Relaxed structures from a DFT study of Cr on Ge's site in GeSe (Pnma)

They can include metastable forms and reference structures, such as a clean host or a free molecule. Learned potentials proposed many of the starting structures, and made any amorphous part.

A periodic cell (CrGe23Se24, charge +4), relaxed in r2SCAN+rVV10 with forces of up to 0.11 eV/Å left:
48
Lattice="0 -3.7969 -9.0978 0 -11.3908 0 -10.9665 0 -4.5489" pbc="T T T"
Se -9.408 -12.552 -12.086
Se -9.396 -4.478 -12.038
Se -9.338 -8.556 -11.575
Ge -7.128 -12.444 -10.881
Ge -6.876 -8.567 -10.797
Ge -7.059 -4.654 -10.779
Ge -1.403 -12.319 -9.55
Ge -1.29 -8.607 -9.576
Ge -1.443 -4.714 -9.471
Se -7.316 -10.516 -9.178
Se -7.712 -2.813 -9.216
Se -3.889 -12.36 -9.075
Se -7.23 -6.615 -9.144
Se -3.771 -8.592 -9.048
Se -3.945 -4.794 -9.024
Ge -9.673 -10.406 -8.351
Ge -9.661 -6.726 -8.418
Ge -10.431 -3.123 -8.394
Ge -4.118 -10.487 -7.358
Ge -4.129 -6.738 -7.4
Ge -4.244 -2.852 -7.394
Se -1.636 -10.432 -6.786
Se -9.347 -4.809 -6.789
Se -1.759 -2.83 -6.836
Se -1.668 -6.675 -6.703
Se -9.099 -8.651 -6.58
Se -9.375 -12.094 -6.385
Ge -6.758 -4.622 -6.398
Ge -6.847 -12.37 -6.29
Ge -6.437 -8.277 -6.231
Ge -1.301 -12.335 -5.165
Ge -1.39 -4.689 -5.199
Ge -1.36 -8.59 -5.016
Cr -8.967 -10.452 -4.651
Se -6.761 -10.393 -4.588
Se -6.964 -6.479 -4.62
Se -7.032 -2.838 -4.604
Se -3.717 -12.353 -4.468
Se -3.734 -4.762 -4.481
Se -3.815 -8.579 -4.418
Ge -9.518 -6.556 -4.291
Ge -9.501 -2.92 -4.185
Ge -4.103 -6.656 -2.76
Ge -4.102 -2.866 -2.845
Ge -4.07 -10.499 -2.725
Se -1.628 -6.664 -2.19
Se -1.629 -10.465 -2.102
Se -1.639 -2.863 -2.116

A periodic cell (CrGe23Se24, charge +2), relaxed in r2SCAN+rVV10 with forces of up to 0.10 eV/Å left:
48
Lattice="0 -3.7969 -9.0978 0 -11.3908 0 -10.9665 0 -4.5489" pbc="T T T"
Se -9.363 -12.543 -11.979
Se -9.271 -4.574 -11.907
Se -9.246 -8.561 -11.548
Ge -7.05 -12.405 -10.801
Ge -6.841 -8.576 -10.76
Ge -6.969 -4.654 -10.683
Ge -1.388 -12.299 -9.5
Ge -1.315 -8.572 -9.509
Ge -1.414 -4.705 -9.457
Se -7.38 -10.489 -9.145
Se -7.201 -6.641 -9.087
Se -7.633 -2.784 -9.112
Se -3.873 -12.334 -9.042
Se -3.797 -8.555 -9.001
Se -3.907 -4.784 -9.038
Ge -9.659 -6.686 -8.464
Ge -9.809 -10.433 -8.377
Ge -10.36 -3.079 -8.379
Ge -4.2 -2.86 -7.382
Ge -4.076 -10.456 -7.311
Ge -4.095 -6.682 -7.314
Se -1.564 -10.432 -6.797
Se -9.369 -4.809 -6.804
Se -1.695 -2.834 -6.845
Se -9.259 -8.627 -6.652
Se -1.564 -6.652 -6.746
Ge -6.784 -4.652 -6.465
Se -9.431 -12.029 -6.36
Ge -6.689 -8.392 -6.396
Ge -6.928 -12.358 -6.348
Ge -1.224 -12.333 -5.168
Ge -1.29 -4.687 -5.205
Ge -1.205 -8.572 -5.063
Se -6.748 -10.388 -4.676
Se -6.988 -6.551 -4.717
Se -7.033 -2.855 -4.684
Se -3.654 -12.348 -4.471
Cr -8.979 -10.48 -4.493
Se -3.657 -4.756 -4.479
Se -3.663 -8.57 -4.444
Ge -9.491 -6.585 -4.241
Ge -9.507 -2.913 -4.176
Ge -4.056 -2.865 -2.852
Ge -4.032 -10.471 -2.765
Ge -4.052 -6.675 -2.789
Se -1.613 -10.435 -2.083
Se -1.61 -6.635 -2.139
Se -1.609 -2.85 -2.093

A periodic cell (CrGe23Se24, charge +2, net moment 4 μB), relaxed in r2SCAN+rVV10 with forces of up to 0.15 eV/Å left:
48
Lattice="0 -3.7969 -9.0978 0 -11.3908 0 -10.9665 0 -4.5489" pbc="T T T"
Ge -9.84 -10.411 -13.023
Ge -9.866 -6.636 -13.019
Cr -10.312 -14.199 -12.734
Se -9.349 -8.519 -11.376
Se -9.428 -12.298 -11.345
Se -9.436 -4.742 -11.347
Ge -6.892 -12.305 -10.994
Ge -6.819 -8.466 -10.974
Ge -6.887 -4.629 -11.03
Ge -1.204 -8.557 -9.556
Se -7.044 -10.39 -9.284
Se -7.008 -6.547 -9.286
Se -7.057 -2.796 -9.267
Se -3.615 -12.4 -9.031
Se -3.69 -8.587 -9.025
Se -3.574 -4.785 -9.048
Ge -9.495 -10.398 -8.752
Ge -9.463 -6.587 -8.743
Ge -9.507 -2.846 -8.699
Ge -4.096 -10.5 -7.37
Ge -4.085 -6.686 -7.383
Ge -4.007 -2.913 -7.408
Se -9.308 -12.311 -7.072
Se -9.301 -8.495 -7.08
Se -9.245 -4.728 -7.025
Se -1.651 -10.446 -6.679
Se -1.644 -6.673 -6.688
Se -1.53 -2.869 -6.704
Ge -6.847 -4.712 -6.216
Ge -6.972 -12.228 -6.139
Ge -6.963 -8.602 -6.126
Ge -1.293 -12.305 -4.992
Ge -1.359 -8.556 -4.977
Ge -1.222 -4.812 -5.002
Se -7.852 -10.42 -4.556
Se -7.358 -6.616 -4.578
Se -7.382 -2.808 -4.588
Se -3.79 -12.43 -4.512
Se -3.845 -8.573 -4.475
Se -3.702 -4.787 -4.407
Ge -4.143 -10.524 -2.833
Ge -4.066 -6.707 -2.741
Ge -4.03 -2.888 -2.747
Se -1.632 -10.471 -2.332
Se -1.511 -2.843 -2.156
Se -1.554 -6.693 -2.133
Ge -1.201 -8.662 -0.614
Ge -1.148 -0.878 -0.627

A periodic cell (CrGe23Se24, net moment 4 μB), relaxed in r2SCAN+rVV10 with forces of up to 0.14 eV/Å left:
48
Lattice="0 -3.7969 -9.0978 0 -11.3908 0 -10.9665 0 -4.5489" pbc="T T T"
Ge -9.703 -6.657 -13.065
Cr -10.179 -14.233 -12.651
Se -9.397 -12.17 -11.374
Se -9.286 -8.535 -11.432
Se -9.376 -4.896 -11.317
Ge -6.907 -12.289 -10.929
Ge -6.779 -8.5 -10.856
Ge -6.87 -4.719 -10.935
Ge -1.249 -8.555 -9.591
Se -7.082 -10.405 -9.182
Se -7.028 -6.621 -9.151
Se -7.114 -2.816 -9.248
Se -3.688 -12.383 -9.054
Se -3.597 -4.772 -9.061
Se -3.74 -8.569 -9.032
Ge -9.57 -10.399 -8.7
Ge -9.522 -6.635 -8.715
Ge -9.57 -2.859 -8.698
Ge -4.132 -10.494 -7.371
Ge -4.1 -6.658 -7.386
Ge -3.989 -2.901 -7.415
Se -9.334 -12.342 -7.037
Se -9.338 -8.52 -6.967
Se -9.274 -4.741 -7.007
Se -1.67 -10.429 -6.707
Se -1.657 -6.676 -6.707
Se -1.49 -2.857 -6.727
Ge -6.848 -4.699 -6.312
Ge -6.98 -12.208 -6.161
Ge -6.976 -8.626 -6.151
Ge -1.287 -12.286 -5.028
Ge -1.393 -8.554 -4.987
Ge -1.243 -4.811 -5.026
Se -7.207 -6.591 -4.623
Se -7.251 -2.825 -4.624
Se -3.792 -12.408 -4.527
Se -7.768 -10.447 -4.511
Se -3.886 -8.565 -4.495
Se -3.742 -4.754 -4.465
Ge -9.667 -6.597 -4.009
Ge -4.157 -10.51 -2.828
Ge -4.144 -6.669 -2.8
Ge -4.053 -2.872 -2.777
Se -1.655 -10.43 -2.324
Se -1.638 -6.652 -2.197
Se -1.542 -2.845 -2.195
Ge -1.226 -8.576 -0.601
Ge -1.127 -0.878 -0.643

A periodic cell (CrGe23Se24, charge -2, net moment 4 μB), relaxed in r2SCAN+rVV10 with forces of up to 0.11 eV/Å left:
48
Lattice="0 -3.7969 -9.0978 0 -11.3908 0 -10.9665 0 -4.5489" pbc="T T T"
Ge -9.842 -10.4 -12.98
Ge -9.817 -6.617 -12.971
Cr -10.357 -14.234 -12.543
Se -9.389 -12.21 -11.275
Se -9.292 -8.505 -11.326
Se -9.361 -4.828 -11.246
Ge -6.886 -12.276 -10.938
Ge -6.76 -8.474 -10.865
Ge -6.861 -4.681 -10.925
Se -7.01 -10.392 -9.186
Se -7.08 -2.786 -9.221
Se -3.371 -12.43 -9.115
Se -3.706 -8.586 -9.068
Se -7.008 -6.589 -9.147
Se -3.367 -4.729 -9.036
Ge -9.516 -10.383 -8.789
Ge -9.525 -6.59 -8.806
Ge -9.561 -2.812 -8.727
Ge -3.97 -10.578 -7.471
Ge -3.957 -6.617 -7.407
Ge -3.937 -2.86 -7.448
Se -9.342 -12.297 -7.066
Se -9.331 -8.493 -7.038
Se -9.348 -4.708 -7.037
Se -1.581 -10.453 -6.675
Se -1.597 -6.686 -6.613
Se -1.537 -2.9 -6.553
Ge -6.934 -4.695 -6.293
Ge -7.019 -12.149 -6.112
Ge -7.023 -8.616 -6.114
Ge -1.329 -12.337 -4.948
Ge -1.435 -8.563 -4.935
Se -3.986 -4.783 -4.665
Se -7.36 -6.584 -4.621
Ge -1.446 -4.869 -4.601
Se -7.353 -2.793 -4.625
Se -3.854 -12.367 -4.537
Se -7.924 -10.419 -4.501
Se -3.951 -8.644 -4.518
Ge -4.228 -6.678 -2.904
Ge -4.144 -2.927 -2.892
Ge -4.043 -10.522 -2.748
Se -1.505 -10.457 -2.415
Se -1.768 -6.676 -2.418
Se -1.692 -2.917 -2.423
Ge -1.321 -4.793 -0.795
Ge -0.802 -8.924 -0.523
Ge -0.795 -0.608 -0.536

A periodic cell (CrGe23Se24, charge -4, net moment 4 μB), relaxed in r2SCAN+rVV10:
48
Lattice="0 -3.7969 -9.0978 0 -11.3908 0 -10.9665 0 -4.5489" pbc="T T T"
Ge -9.667 -10.352 -13.022
Ge -9.831 -6.552 -13.043
Se -9.304 -12.228 -11.389
Se -9.444 -4.69 -11.409
Se -9.53 -8.444 -11.28
Ge -6.989 -8.426 -10.9
Ge -6.843 -12.247 -10.79
Ge -6.959 -4.679 -10.784
Se -3.758 -12.561 -9.295
Se -3.937 -4.831 -9.151
Se -7.136 -10.316 -9.134
Se -3.927 -8.584 -9.133
Se -7.27 -6.597 -9.09
Se -7.357 -2.769 -9.13
Ge -9.661 -10.385 -8.75
Ge -9.783 -6.631 -8.604
Ge -9.865 -2.797 -8.559
Ge -4.316 -2.911 -7.592
Ge -4.269 -6.658 -7.471
Ge -4.356 -10.39 -7.426
Se -9.252 -12.25 -7.03
Se -9.307 -8.568 -6.99
Se -9.484 -4.693 -6.86
Se -1.846 -2.973 -6.861
Se -1.792 -6.744 -6.752
Se -1.937 -10.466 -6.734
Ge -6.985 -4.685 -6.215
Ge -6.084 -12.389 -6.05
Ge -5.725 -8.664 -5.89
Ge -1.545 -12.501 -5.206
Ge -1.423 -8.583 -5.064
Ge -1.562 -4.803 -4.978
Se -6.979 -10.428 -4.661
Se -4.073 -4.896 -4.731
Se -7.274 -2.76 -4.593
Se -3.972 -12.435 -4.489
Se -7.26 -6.455 -4.462
Se -3.884 -8.668 -4.192
Cr -9.457 -10.324 -3.961
Ge -4.279 -3.028 -2.946
Ge -4.234 -6.589 -2.784
Se -1.506 -10.599 -2.457
Se -1.858 -2.927 -2.416
Se -1.799 -6.677 -2.32
Ge -4.029 -10.455 -2.063
Ge -0.331 -9.015 -0.869
Ge -1.426 -4.747 -0.772
Ge -0.111 -0.463 -0.776

A periodic cell (CrGe23Se24, charge -3, net moment 1 μB), relaxed in r2SCAN+rVV10 with forces of up to 0.11 eV/Å left:
48
Lattice="0 -3.7969 -9.0978 0 -11.3908 0 -10.9665 0 -4.5489" pbc="T T T"
Ge -9.914 -10.411 -13.053
Ge -9.925 -6.584 -12.965
Cr -10.366 -14.292 -12.541
Se -9.486 -12.259 -11.355
Se -9.32 -8.531 -11.371
Se -9.372 -4.829 -11.248
Ge -6.935 -12.326 -11.07
Ge -6.834 -4.721 -11.021
Ge -6.794 -8.507 -10.929
Se -7.043 -10.457 -9.279
Se -7.028 -2.812 -9.321
Se -6.989 -6.609 -9.21
Se -3.3 -12.418 -9.006
Se -3.689 -8.58 -9.038
Se -3.288 -4.688 -9.019
Ge -9.504 -6.602 -8.881
Ge -9.537 -10.422 -8.813
Ge -9.502 -2.826 -8.8
Ge -3.954 -10.567 -7.407
Ge -3.912 -6.599 -7.398
Ge -3.869 -2.87 -7.377
Se -9.328 -12.353 -7.117
Se -9.331 -8.515 -7.097
Se -9.336 -4.732 -7.1
Se -1.579 -10.425 -6.603
Se -1.575 -6.656 -6.584
Se -1.435 -2.892 -6.497
Ge -6.947 -4.726 -6.312
Ge -7.047 -12.175 -6.12
Ge -7.062 -8.687 -6.123
Ge -1.338 -12.318 -4.861
Ge -1.437 -8.534 -4.853
Se -7.41 -6.627 -4.656
Se -7.439 -2.828 -4.651
Se -3.961 -8.593 -4.552
Ge -1.43 -4.814 -4.584
Se -3.973 -4.745 -4.626
Se -3.864 -12.362 -4.527
Se -7.96 -10.465 -4.459
Ge -4.23 -6.665 -2.902
Ge -4.119 -2.894 -2.844
Ge -4.044 -10.475 -2.737
Se -1.549 -10.381 -2.41
Se -1.784 -6.688 -2.373
Se -1.66 -2.878 -2.39
Ge -1.32 -4.794 -0.797
Ge -0.788 -0.372 -0.396
Ge -0.717 -8.931 -0.323

A periodic cell (CrGe23Se24, charge -3, net moment 3 μB), relaxed in r2SCAN+rVV10 with forces of up to 0.11 eV/Å left:
48
Lattice="0 -3.7969 -9.0978 0 -11.3908 0 -10.9665 0 -4.5489" pbc="T T T"
Ge -9.825 -10.427 -13.016
Ge -9.753 -6.613 -12.98
Cr -10.382 -14.267 -12.524
Se -9.403 -12.218 -11.3
Se -9.259 -8.505 -11.349
Se -9.307 -4.813 -11.265
Ge -6.881 -12.277 -10.948
Ge -6.793 -4.65 -10.93
Ge -6.735 -8.472 -10.831
Se -7.023 -10.405 -9.171
Se -6.99 -6.559 -9.151
Se -7.085 -2.773 -9.227
Se -3.415 -12.466 -9.077
Se -3.751 -8.595 -9.082
Se -3.406 -4.735 -9.035
Ge -9.511 -6.566 -8.855
Ge -9.537 -10.367 -8.761
Ge -9.589 -2.797 -8.717
Ge -4.011 -10.593 -7.474
Ge -4 -6.612 -7.42
Ge -3.993 -2.911 -7.431
Se -9.32 -8.46 -7.052
Se -9.351 -4.699 -7.05
Se -9.359 -12.293 -7.044
Se -1.604 -10.472 -6.698
Se -1.619 -6.681 -6.633
Se -1.51 -2.921 -6.54
Ge -6.919 -4.707 -6.318
Ge -7.011 -12.109 -6.127
Ge -7.009 -8.621 -6.147
Ge -1.349 -12.35 -4.95
Ge -1.43 -8.552 -4.977
Se -3.885 -12.365 -4.555
Se -7.329 -6.601 -4.624
Se -3.992 -4.782 -4.646
Ge -1.439 -4.842 -4.603
Se -7.307 -2.779 -4.646
Se -7.906 -10.404 -4.485
Se -3.943 -8.654 -4.511
Ge -4.2 -6.695 -2.896
Ge -4.183 -2.921 -2.903
Ge -4.053 -10.528 -2.738
Se -1.494 -10.421 -2.37
Se -1.758 -6.676 -2.395
Se -1.716 -2.926 -2.421
Ge -1.344 -4.795 -0.774
Ge -0.723 -0.554 -0.559
Ge -0.824 -9.006 -0.392

A periodic cell (CrGe23Se24, charge -3, net moment 5 μB), relaxed in r2SCAN+rVV10:
48
Lattice="0 -3.7969 -9.0978 0 -11.3908 0 -10.9665 0 -4.5489" pbc="T T T"
Ge -9.727 -10.404 -13.021
Ge -9.74 -6.594 -13.014
Cr -10.391 -14.244 -12.558
Se -9.233 -8.493 -11.376
Se -9.364 -12.214 -11.322
Se -9.322 -4.812 -11.299
Ge -6.871 -12.276 -10.917
Ge -6.837 -4.654 -10.937
Ge -6.725 -8.472 -10.817
Se -7.079 -2.789 -9.21
Se -3.459 -12.479 -9.058
Se -7.031 -10.393 -9.15
Se -3.734 -8.613 -9.094
Se -7.001 -6.56 -9.146
Se -3.433 -4.708 -9.022
Ge -9.514 -6.588 -8.765
Ge -9.539 -10.377 -8.728
Ge -9.572 -2.779 -8.704
Ge -3.99 -10.585 -7.452
Ge -3.957 -6.64 -7.42
Ge -4.056 -2.89 -7.383
Se -9.304 -12.288 -7.033
Se -9.307 -8.477 -7.001
Se -9.336 -4.686 -7.016
Se -1.594 -10.491 -6.694
Se -1.596 -6.681 -6.652
Se -1.647 -2.923 -6.489
Ge -6.901 -4.681 -6.29
Ge -6.897 -12.138 -6.172
Ge -6.902 -8.577 -6.214
Ge -1.418 -8.569 -4.988
Ge -1.385 -12.367 -4.925
Se -7.687 -10.377 -4.585
Se -7.263 -6.595 -4.619
Se -4.029 -4.834 -4.632
Ge -1.497 -4.826 -4.579
Se -7.265 -2.765 -4.625
Se -3.897 -12.356 -4.544
Se -3.938 -8.635 -4.55
Ge -4.229 -6.718 -2.881
Ge -4.197 -2.937 -2.903
Ge -4.114 -10.502 -2.784
Se -1.58 -10.454 -2.429
Se -1.774 -6.692 -2.408
Se -1.747 -2.954 -2.441
Ge -1.338 -4.817 -0.787
Ge -0.909 -8.985 -0.475
Ge -0.896 -0.549 -0.489

A periodic cell (CrGe23Se24, charge -1, net moment 3 μB), relaxed in r2SCAN+rVV10:
48
Lattice="0 -3.7969 -9.0978 0 -11.3908 0 -10.9665 0 -4.5489" pbc="T T T"
Ge -9.73 -10.418 -13.063
Ge -9.728 -6.64 -13.022
Cr -10.305 -14.266 -12.617
Se -9.291 -8.541 -11.41
Se -9.439 -12.236 -11.346
Se -9.38 -4.863 -11.281
Ge -6.93 -12.313 -10.953
Ge -6.774 -8.503 -10.868
Ge -6.88 -4.701 -10.936
Se -7.079 -10.428 -9.21
Se -7.041 -6.612 -9.168
Se -7.09 -2.808 -9.238
Se -3.445 -12.419 -9.086
Se -3.683 -8.558 -9.058
Se -3.504 -4.715 -9.039
Ge -9.536 -6.62 -8.757
Ge -9.564 -10.415 -8.721
Ge -9.559 -2.842 -8.72
Ge -4.022 -10.536 -7.457
Ge -4.002 -6.641 -7.386
Ge -3.971 -2.84 -7.422
Se -9.331 -12.339 -7.049
Se -9.346 -8.52 -6.988
Se -9.301 -4.731 -7.028
Se -1.624 -10.431 -6.693
Se -1.608 -6.638 -6.629
Se -1.527 -2.891 -6.618
Ge -6.88 -4.707 -6.291
Ge -6.996 -12.17 -6.13
Ge -7.002 -8.649 -6.128
Ge -1.317 -12.304 -4.99
Ge -1.417 -8.542 -4.97
Ge -1.395 -4.854 -4.711
Se -7.266 -6.609 -4.615
Se -7.275 -2.809 -4.617
Se -3.83 -12.373 -4.544
Se -7.873 -10.448 -4.495
Se -3.928 -8.583 -4.529
Se -3.901 -4.736 -4.525
Ge -4.127 -10.49 -2.832
Ge -4.159 -6.677 -2.828
Ge -4.074 -2.855 -2.791
Se -1.597 -10.434 -2.415
Se -1.682 -6.645 -2.357
Se -1.59 -2.821 -2.27
Ge -1.242 -4.774 -0.697
Ge -1.048 -0.624 -0.559
Ge -0.933 -8.868 -0.538

A periodic cell (CrGe23Se24, charge -1, net moment 5 μB), relaxed in r2SCAN+rVV10 with forces of up to 0.13 eV/Å left:
48
Lattice="0 -3.7969 -9.0978 0 -11.3908 0 -10.9665 0 -4.5489" pbc="T T T"
Ge -9.711 -10.411 -13.026
Ge -9.722 -6.609 -13.013
Cr -10.371 -14.236 -12.701
Se -9.279 -8.506 -11.392
Se -9.382 -12.198 -11.31
Se -9.342 -4.827 -11.297
Ge -6.905 -12.277 -10.918
Ge -6.853 -4.69 -10.937
Ge -6.76 -8.477 -10.841
Se -7.043 -10.385 -9.165
Se -7.088 -2.804 -9.228
Se -3.582 -12.394 -9.064
Se -7.009 -6.594 -9.143
Se -3.508 -4.792 -9.055
Se -3.698 -8.58 -9.039
Ge -9.551 -10.392 -8.76
Ge -9.517 -6.591 -8.771
Ge -9.56 -2.842 -8.729
Ge -4.086 -10.518 -7.399
Ge -4.054 -6.663 -7.389
Ge -4.019 -2.917 -7.441
Se -9.34 -12.329 -7.072
Se -9.336 -8.487 -7.027
Se -9.292 -4.72 -7.025
Se -1.652 -10.447 -6.677
Se -1.636 -6.696 -6.654
Se -1.572 -2.869 -6.668
Ge -6.885 -4.694 -6.291
Ge -6.995 -12.165 -6.163
Ge -6.999 -8.601 -6.179
Ge -1.323 -12.319 -4.992
Ge -1.408 -8.579 -4.941
Ge -1.327 -4.831 -4.928
Se -7.871 -10.414 -4.575
Se -7.262 -6.589 -4.611
Se -7.283 -2.801 -4.626
Se -3.83 -12.402 -4.502
Se -3.906 -8.601 -4.479
Se -3.835 -4.779 -4.51
Ge -4.121 -10.522 -2.772
Ge -4.147 -6.689 -2.796
Ge -4.072 -2.901 -2.786
Se -1.598 -10.453 -2.321
Se -1.643 -6.657 -2.277
Se -1.572 -2.895 -2.275
Ge -1.076 -8.633 -0.598
Ge -1.224 -4.777 -0.595
Ge -0.974 -0.881 -0.636

A periodic cell (CrGe23Se24, charge +1, net moment 3 μB), relaxed in r2SCAN+rVV10 with forces of up to 0.16 eV/Å left:
48
Lattice="0 -3.7969 -9.0978 0 -11.3908 0 -10.9665 0 -4.5489" pbc="T T T"
Ge -9.692 -10.407 -13.112
Ge -9.738 -6.646 -13.088
Cr -10.292 -14.2 -12.757
Se -9.439 -12.278 -11.387
Se -9.325 -8.527 -11.428
Se -9.448 -4.757 -11.378
Ge -6.897 -4.65 -10.984
Ge -6.914 -12.331 -10.945
Ge -6.81 -8.497 -10.916
Ge -1.24 -8.554 -9.516
Se -7.097 -10.42 -9.238
Se -7.038 -6.572 -9.242
Se -7.108 -2.817 -9.229
Se -3.587 -4.766 -9.052
Se -3.65 -12.4 -9.027
Se -3.741 -8.574 -9.027
Ge -9.566 -10.404 -8.709
Ge -9.511 -6.601 -8.719
Ge -9.571 -2.861 -8.672
Ge -4.12 -10.493 -7.359
Ge -4.104 -6.663 -7.382
Ge -4.01 -2.908 -7.394
Se -9.331 -12.336 -7.034
Se -9.321 -8.5 -7.026
Se -9.249 -4.741 -6.985
Se -1.662 -10.434 -6.717
Se -1.659 -6.673 -6.721
Se -1.515 -2.861 -6.722
Ge -6.839 -4.697 -6.257
Ge -6.996 -12.205 -6.153
Ge -6.975 -8.615 -6.151
Ge -1.26 -12.288 -5.037
Ge -1.363 -8.55 -5.009
Ge -1.183 -4.821 -5.038
Se -7.227 -6.613 -4.584
Se -7.277 -2.805 -4.586
Se -3.763 -12.422 -4.523
Se -7.844 -10.419 -4.549
Se -3.848 -8.564 -4.487
Se -3.678 -4.776 -4.403
Ge -4.146 -10.519 -2.848
Ge -4.02 -2.872 -2.754
Ge -4.083 -6.693 -2.749
Se -1.635 -10.457 -2.328
Se -1.569 -6.686 -2.112
Se -1.507 -2.84 -2.135
Ge -1.223 -8.657 -0.599
Ge -1.148 -0.863 -0.628

A periodic cell (CrGe23Se24, charge +4), relaxed in r2SCAN+rVV10:
48
Lattice="0 -3.7969 -9.0978 0 -11.3908 0 -10.9665 0 -4.5489" pbc="T T T"
Se -9.437 -12.53 -12.11
Se -9.463 -4.459 -12.127
Se -9.412 -8.498 -11.653
Ge -7.151 -12.312 -10.941
Ge -6.978 -8.47 -10.869
Ge -7.139 -4.622 -10.887
Ge -1.437 -12.394 -9.484
Ge -1.366 -8.614 -9.498
Ge -1.485 -4.794 -9.42
Se -7.538 -2.75 -9.253
Se -7.351 -10.418 -9.234
Se -7.373 -6.524 -9.241
Se -3.957 -12.4 -9.1
Se -3.876 -8.616 -9.043
Se -4.016 -4.794 -9.021
Ge -9.692 -10.444 -8.366
Ge -9.797 -6.537 -8.396
Ge -9.921 -2.799 -8.227
Ge -4.188 -10.52 -7.384
Ge -4.239 -6.742 -7.384
Ge -4.309 -2.854 -7.427
Se -1.714 -10.493 -6.799
Se -1.863 -2.849 -6.787
Se -1.787 -6.679 -6.746
Se -9.113 -4.72 -6.747
Se -9.075 -12.173 -6.541
Se -9.18 -8.662 -6.549
Ge -6.58 -8.362 -6.207
Ge -6.492 -4.674 -6.167
Ge -6.413 -12.401 -6.135
Ge -1.336 -12.362 -5.159
Ge -1.361 -4.751 -5.172
Ge -1.334 -8.6 -5.11
Cr -9.017 -10.39 -4.701
Se -6.797 -10.368 -4.52
Se -6.943 -6.568 -4.507
Se -6.945 -2.846 -4.472
Se -3.734 -12.381 -4.39
Se -3.73 -8.627 -4.385
Se -3.734 -4.804 -4.414
Ge -9.483 -6.502 -4.329
Ge -9.481 -2.877 -4.325
Ge -4.016 -10.505 -2.667
Ge -4.055 -6.715 -2.726
Ge -4.089 -2.907 -2.743
Se -1.583 -10.527 -2.064
Se -1.594 -6.699 -2.112
Se -1.646 -2.899 -2.058

A periodic cell (CrGe23Se24, charge -4), relaxed in r2SCAN+rVV10 with forces of up to 0.18 eV/Å left:
48
Lattice="0 -3.7969 -9.0978 0 -11.3908 0 -10.9665 0 -4.5489" pbc="T T T"
Ge -10.421 -10.282 -12.925
Ge -9.857 -6.515 -12.888
Cr -10.369 -14.384 -12.579
Se -9.546 -12.308 -11.365
Se -9.202 -8.412 -11.206
Se -9.285 -4.749 -11.215
Ge -6.993 -12.277 -11.118
Ge -6.728 -4.698 -10.919
Ge -6.727 -8.442 -10.797
Se -6.984 -2.75 -9.299
Se -7.032 -10.458 -9.237
Ge -0.474 -12.611 -9.053
Se -6.93 -6.529 -9.074
Se -3.253 -4.753 -9.051
Se -3.126 -12.457 -9.03
Se -3.673 -8.635 -9.033
Ge -9.541 -10.38 -8.875
Ge -9.493 -6.565 -8.941
Ge -9.477 -2.771 -8.833
Ge -3.885 -10.656 -7.439
Ge -3.893 -6.635 -7.401
Ge -3.794 -2.917 -7.397
Se -9.448 -8.495 -7.157
Se -9.358 -12.307 -7.139
Se -9.389 -4.64 -7.091
Se -1.551 -6.717 -6.602
Se -1.539 -10.472 -6.542
Se -1.409 -2.982 -6.493
Ge -7.051 -4.744 -6.252
Ge -7.096 -12.108 -6.116
Ge -7.217 -8.594 -6.109
Ge -1.437 -8.554 -4.846
Se -3.932 -12.423 -4.66
Ge -1.364 -12.434 -4.712
Se -4.003 -4.827 -4.675
Se -3.962 -8.65 -4.586
Se -7.743 -6.588 -4.649
Ge -1.442 -4.866 -4.606
Se -7.408 -2.762 -4.612
Se -8.039 -10.424 -4.464
Ge -4.218 -2.936 -2.951
Ge -4.261 -6.73 -2.919
Ge -4.088 -10.591 -2.806
Se -1.632 -10.472 -2.491
Se -1.74 -2.889 -2.494
Se -1.826 -6.741 -2.362
Ge -1.331 -4.811 -0.869
Ge -0.767 -0.259 -0.453

A periodic cell (CrGe23Se24, charge +1, net moment 3 μB), relaxed in HSE06:
48
Lattice="0 -3.7969 -9.0978 0 -11.3908 0 -10.9665 0 -4.5489" pbc="T T T"
Ge -9.679 -10.412 -13.092
Ge -9.726 -6.642 -13.08
Cr -10.286 -14.202 -12.745
Se -9.445 -12.29 -11.379
Se -9.317 -8.524 -11.423
Se -9.455 -4.753 -11.383
Ge -6.924 -12.326 -10.952
Ge -6.925 -4.639 -10.972
Ge -6.811 -8.496 -10.91
Ge -1.248 -8.555 -9.522
Se -7.054 -6.566 -9.25
Se -7.12 -10.423 -9.243
Se -7.141 -2.8 -9.234
Se -3.571 -4.768 -9.052
Se -3.624 -12.409 -9.026
Se -3.731 -8.579 -9.037
Ge -9.568 -10.396 -8.688
Ge -9.512 -6.597 -8.709
Ge -9.581 -2.867 -8.664
Ge -4.11 -10.494 -7.373
Ge -4.098 -6.669 -7.391
Ge -4.008 -2.914 -7.403
Se -9.34 -12.342 -7.034
Se -9.333 -8.486 -7.004
Se -9.257 -4.742 -6.971
Se -1.655 -10.434 -6.73
Se -1.651 -6.677 -6.737
Se -1.521 -2.853 -6.724
Ge -6.851 -4.692 -6.246
Ge -7.015 -12.186 -6.139
Ge -6.99 -8.623 -6.133
Ge -1.176 -4.828 -5.053
Ge -1.246 -12.279 -5.041
Ge -1.351 -8.553 -5.025
Se -7.238 -6.612 -4.585
Se -7.286 -2.791 -4.58
Se -3.734 -12.429 -4.534
Se -7.852 -10.415 -4.533
Se -3.825 -8.573 -4.492
Se -3.644 -4.775 -4.401
Ge -4.128 -10.527 -2.863
Ge -4.077 -6.7 -2.766
Ge -4.011 -2.871 -2.758
Se -1.638 -10.46 -2.335
Se -1.574 -6.696 -2.104
Se -1.506 -2.841 -2.135
Ge -1.226 -8.669 -0.609
Ge -1.162 -0.862 -0.631
